Relaxed structures: IrCo

Biaxial strain was applied to IrCo in the (010) plane. Positive strain is tensile. Indices refer to the conventional cell of the ordered crystal (Pm). On the cubic axes of the simpler crystal in which Co and Ir aren't told apart, (010) is of the type {110}. The atoms and the rest of the lattice relaxed, so that the only stress is the imposed one.

IrCo (Pm), -1% biaxial strain in the (010) plane, spin-polarized, relaxed in PBE (VASP):
{"group": "Pm", "cell": {"a": 4.525, "b": 2.682, "c": 6.301, "beta": 90.33}, "sites": [["Co", "1a", 0.002, 0, 0.0113], ["Co", "1a", 0.6744, 0, 0.3304], ["Co", "1b", 0.1554, 0.5, 0.3253], ["Ir", "1a", 0.3313, 0, 0.659], ["Ir", "1b", 0.501, 0.5, 0.0122], ["Ir", "1b", 0.8358, 0.5, 0.6617]]}

IrCo (Pm), -2% biaxial strain in the (010) plane, spin-polarized, relaxed in PBE (VASP):
{"group": "Pm", "cell": {"a": 4.48, "b": 2.699, "c": 6.237, "beta": 90.33}, "sites": [["Co", "1a", 0.0023, 0, 0.011], ["Co", "1a", 0.6748, 0, 0.3307], ["Co", "1b", 0.1544, 0.5, 0.3249], ["Ir", "1a", 0.3313, 0, 0.6584], ["Ir", "1b", 0.5013, 0.5, 0.0129], ["Ir", "1b", 0.8358, 0.5, 0.6621]]}

IrCo (Pm), -3% biaxial strain in the (010) plane, spin-polarized, relaxed in PBE (VASP):
{"group": "Pm", "cell": {"a": 4.434, "b": 2.718, "c": 6.173, "beta": 90.33}, "sites": [["Co", "1a", 0.0026, 0, 0.0108], ["Co", "1a", 0.6752, 0, 0.3309], ["Co", "1b", 0.1535, 0.5, 0.3246], ["Ir", "1a", 0.3312, 0, 0.6578], ["Ir", "1b", 0.5017, 0.5, 0.0135], ["Ir", "1b", 0.8358, 0.5, 0.6625]]}

IrCo (Pm), -3% biaxial strain in the (010) plane, other dimensions held, spin-polarized, relaxed in PBE (VASP):
{"group": "Pm", "cell": {"a": 4.434, "b": 2.667, "c": 6.173, "beta": 90.33}, "sites": [["Co", "1a", 0.002, 0, 0.0105], ["Co", "1a", 0.6749, 0, 0.3312], ["Co", "1b", 0.1545, 0.5, 0.3247], ["Ir", "1a", 0.3316, 0, 0.657], ["Ir", "1b", 0.501, 0.5, 0.0137], ["Ir", "1b", 0.8361, 0.5, 0.663]]}
